Relaxed structures: Hf2Ge

In Hf2Ge, a fraction x of the Hf atoms was replaced by Ti. Every composition used one cell of 6 atoms with 4 of these sites, and the atoms and the lattice relaxed.

Hf2Ge (I4/mcm), relaxed in TM (VASP):
{"group": "I4/mcm", "cell": {"a": 6.568, "c": 5.233}, "sites": [["Ge", "4a", 0, 0, 0.25], ["Hf", "8h", 0.1555, 0.3445, 0.5]]}

Hf3TiGe2 (Fmm2), relaxed in HSE06 (our DFT code):
{"group": "Fmm2", "cell": {"a": 5.218, "b": 9.19, "c": 9.287}, "sites": [["Ge", "8b", 0.25, 0.25, 0.2519], ["Hf", "4a", 0, 0, 0.6511], ["Hf", "8c", 0, 0.1555, 0.9998], ["Ti", "4a", 0, 0, 0.3454]]}

HfTiGe (Ima2), relaxed in PBEsol (our DFT code):
{"group": "Ima2", "cell": {"a": 5.153, "b": 6.373, "c": 6.344}, "sites": [["Ge", "4a", 0, 0, 0.256], ["Hf", "4b", 0.25, 0.6496, 0.4005], ["Ti", "4b", 0.25, 0.1585, 0.5935]]}

HfTiGe (Ima2), relaxed in LDA (GPAW):
{"group": "Ima2", "cell": {"a": 5.119, "b": 6.307, "c": 6.277}, "sites": [["Ge", "4a", 0, 0, 0.2563], ["Hf", "4b", 0.25, 0.6488, 0.3999], ["Ti", "4b", 0.25, 0.1585, 0.5938]]}

HfTiGe (Ima2), relaxed in TM (VASP):
{"group": "Ima2", "cell": {"a": 5.15, "b": 6.382, "c": 6.366}, "sites": [["Ge", "4a", 0, 0, 0.2562], ["Hf", "4b", 0.25, 0.6503, 0.4013], ["Ti", "4b", 0.25, 0.1591, 0.5925]]}

HfTiGe (Ima2), relaxed in r2SCAN+rVV10 (our DFT code):
{"group": "Ima2", "cell": {"a": 5.165, "b": 6.405, "c": 6.382}, "sites": [["Ge", "4a", 0, 0, 0.2553], ["Hf", "4b", 0.25, 0.6505, 0.4009], ["Ti", "4b", 0.25, 0.1575, 0.5937]]}

HfTiGe (Ima2), relaxed in HSE06 (our DFT code):
{"group": "Ima2", "cell": {"a": 5.159, "b": 6.437, "c": 6.408}, "sites": [["Ge", "4a", 0, 0, 0.2557], ["Hf", "4b", 0.25, 0.6503, 0.4004], ["Ti", "4b", 0.25, 0.1571, 0.5939]]}

HfTiGe (Ima2), relaxed in HSE12s (our DFT code):
{"group": "Ima2", "cell": {"a": 5.157, "b": 6.436, "c": 6.408}, "sites": [["Ge", "4a", 0, 0, 0.2556], ["Hf", "4b", 0.25, 0.6507, 0.4008], ["Ti", "4b", 0.25, 0.1572, 0.5936]]}

HfTiGe (Ima2), relaxed in optB88-vdW (CP2K):
{"group": "Ima2", "cell": {"a": 5.237, "b": 6.458, "c": 6.427}, "sites": [["Ge", "4a", 0, 0, 0.2563], ["Hf", "4b", 0.25, 0.6486, 0.3991], ["Ti", "4b", 0.25, 0.1572, 0.5946]]}

HfTi3Ge2 (Fmm2), relaxed in PBEsol (our DFT code):
{"group": "Fmm2", "cell": {"a": 5.105, "b": 8.934, "c": 8.727}, "sites": [["Ge", "8b", 0.25, 0.25, 0.2462], ["Hf", "4a", 0, 0, 0.3502], ["Ti", "4a", 0, 0, 0.6602], ["Ti", "8c", 0, 0.1507, 0.9987]]}

HfTi3Ge2 (Fmm2), relaxed in HSE06 (our DFT code):
{"group": "Fmm2", "cell": {"a": 5.1, "b": 8.999, "c": 8.815}, "sites": [["Ge", "8b", 0.25, 0.25, 0.2461], ["Hf", "4a", 0, 0, 0.3502], ["Ti", "4a", 0, 0, 0.6595], ["Ti", "8c", 0, 0.1507, 0.999]]}

Ti2Ge (I4/mcm), relaxed in TM (VASP):
{"group": "I4/mcm", "cell": {"a": 6.172, "c": 5.039}, "sites": [["Ge", "4a", 0, 0, 0.25], ["Ti", "8h", 0.1521, 0.3479, 0]]}

Ti2Ge (I4/mcm), relaxed in r2SCAN+rVV10 (our DFT code):
{"group": "I4/mcm", "cell": {"a": 6.169, "c": 5.052}, "sites": [["Ge", "4a", 0, 0, 0.25], ["Ti", "8h", 0.1517, 0.3483, 0]]}

Ti2Ge (I4/mcm), relaxed in HSE12s (our DFT code):
{"group": "I4/mcm", "cell": {"a": 6.17, "c": 5.014}, "sites": [["Ge", "4a", 0, 0, 0.25], ["Ti", "8h", 0.1517, 0.3483, 0.5]]}
